Hexagonal WReS2Te2 from first principles

This crystal was built from WMoS2Te2 (P-6m2; itself made from MoTe2 by substitution) by replacing Mo by Re.

Method
The geometry is from rev-vdW-DF2 (VASP, 450 eV cutoff) under symmetry constraints.

Computing times, on virtual CPUs of a shared server
Method | k-points | One run
rev-vdW-DF2 (VASP) | 14×14×3 | not given
r2SCAN (GPAW) | 14×14×3 | 3.4 min on 4 CPUs
One run is the wall time to compute the 6-atom cell from scratch, at fixed geometry with those k-points, plus any analysis of its bands, orbitals and charges, which differs between methods.

A machine-learned potential finds that this structure, once disturbed, distorts and gains at least 13 meV per atom. The density of states is a broadened average over interpolated bands, and can be 20% or more from the value at the Fermi level itself. The formation energy's elemental references include the S8 molecule.

Structure
The crystal is hexagonal (P-6m2). Its primitive cell in extended XYZ format, in Å:
6
Lattice="3.4029 0 0 -1.7015 2.947 0 0 0 12.943" pbc="T T T"
S 0 0 7.89
S 0 0 5.053
Re 0 1.965 6.472
Te 0 1.965 1.878
Te 0 1.965 11.065
W 0 0 0

Properties
Method | Formation energy (eV/atom) | Volume per atom (Å³) | Density of states at E_F (states/eV per atom)
rev-vdW-DF2 | −0.183 | 21.63 | 0.32

It has no band gap in rev-vdW-DF2, and the states at the Fermi level are mainly Re d.